Relaxed structures: TiWCr2C2

In TiWCr2C2, every W atom was replaced by V, Nb, Mo or Ta. Each began in the structure of TiWCr2C2, and the atoms and the lattice relaxed within its symmetry.

TiNbCr2C2 (P4mm), held on the lattice of TiWCr2C2, relaxed in PBEsol (VASP):
{"group": "P4mm", "cell": {"a": 3.021, "c": 7.005}, "sites": [["C", "1a", 0, 0, 0.1499], ["C", "1b", 0.5, 0.5, 0.8457], ["Cr", "1a", 0, 0, 0.4286], ["Cr", "1b", 0.5, 0.5, 0.5758], ["Nb", "1b", 0.5, 0.5, 0.1516], ["Ti", "1a", 0, 0, 0.8484]]}
